Tetragonal Cu2SeTe from first principles

This crystal was built from Be2SeTe (I-42d) by replacing Be by Cu.

r2SCAN: meta-GGA DFT (VASP), gave the structure
HSE06: hybrid DFT (VASP), at the r2SCAN geometry
PBEsol: plane-wave DFT (VASP), relaxed for itself
PET-MAD-S 1.6: machine-learned potential, relaxed for itself

Computing times, on virtual CPUs of a shared Intel Xeon server
Method | k-points | One run
r2SCAN (VASP) | 9×9×9 | not given
PBEsol (VASP) | 9×9×9 | not given
MGGAC (VASP) | 9×9×9 | not given
rSCAN (GPAW) | 9×9×9 | 5.4 min on 8 CPUs
HSE06 (VASP) | 8×8×8 | not given
PET-MAD-S 1.6 | n/a | under 1 s on 1 CPU
PBEsol+DMFT (w2dynamics) | 6×6×6 | not given
One run is the wall time to compute the 8-atom cell from scratch, at fixed geometry with those k-points, plus any analysis of its bands, orbitals and charges, which differs between methods. HSE06 (VASP) takes its exact exchange from every second k-point along each axis. DMFT's k-points and times are for primitive cells, which can have fewer atoms, and one run covers its bands and all the iterations of its loop.

Optical values are for the mean permittivity over polarisations, from direct transitions, broadened by 0.1 eV or more, and lack excitons, local fields and phonons. They have a k-mesh of their own (14×14×14), which can leave them a few per cent off. Free electrons have Gaussian fillings of 0.2 eV here, and an assumed damping of 0.1 eV. In tests on known metals, the reflectance of orange or red light was typically 5 points off, but up to 30 in coloured ones such as copper and gold. A good reflector's index mostly follows from the damping, and can be several times off. In tests on known crystals, the index and extinction at 193 nm were typically 0.1 off, and at times 0.6. HSE06 tends to make a metal's bands too wide and its moments too large, so a GGA is often nearer to measurement. The density of states is a broadened average over interpolated bands, and can be 20% or more from the value at the Fermi level itself.

data_Cu2SeTe
_symmetry_space_group_name_H-M 'I-42d'
_symmetry_Int_Tables_number 122
_cell_length_a 5.649
_cell_length_b 5.649
_cell_length_c 11.236
_cell_angle_alpha 90
_cell_angle_beta 90
_cell_angle_gamma 90
loop_
_atom_site_label
_atom_site_fract_x
_atom_site_fract_y
_atom_site_fract_z
Cu1 0.25 0.2231 0.375
Se1 0 0 0.5
Te1 0 0 0

At 0 K, PET-MAD-S 1.6 finds no imaginary vibration in a supercell of 64 atoms.

Property | Method and value
Formation energy (eV/atom) | r2SCAN gives −0.130, PBEsol gives −0.049, PET-MAD-S 1.6 gives −0.145
Volume per atom (Å³) | r2SCAN gives 22.41, PBEsol gives 21.90, PET-MAD-S 1.6 gives 22.40
Reflectance at 589 nm (%) | r2SCAN gives 80.1, PBEsol gives 78.7
Refractive index at 589 nm | r2SCAN gives 0.30, PBEsol gives 0.32
Extinction coefficient at 193 nm | r2SCAN gives 1.71, PBEsol gives 1.70
Bulk modulus (GPa) | PET-MAD-S 1.6 gives 72
Density of states within 0.4 eV of E_F (states/eV per atom) | r2SCAN gives 0.70, HSE06 gives 0.58, PBEsol gives 0.69

It has no band gap in r2SCAN, and the states at the Fermi level are mainly Cu d and Te p. It has none in HSE06 either. Dynamical mean-field theory (PBEsol+DMFT in w2dynamics; U = 9.4 eV and J = 0.98 eV on Cu d; a static U of 3 eV on Se p and 2 eV on Te p) describes the paramagnet at 600 K. Such results depend on U and J, and some true Mott insulators stay metals. The paramagnet is a Fermi liquid. It has a mass enhancement of 1.0 and no large unscreened d moment.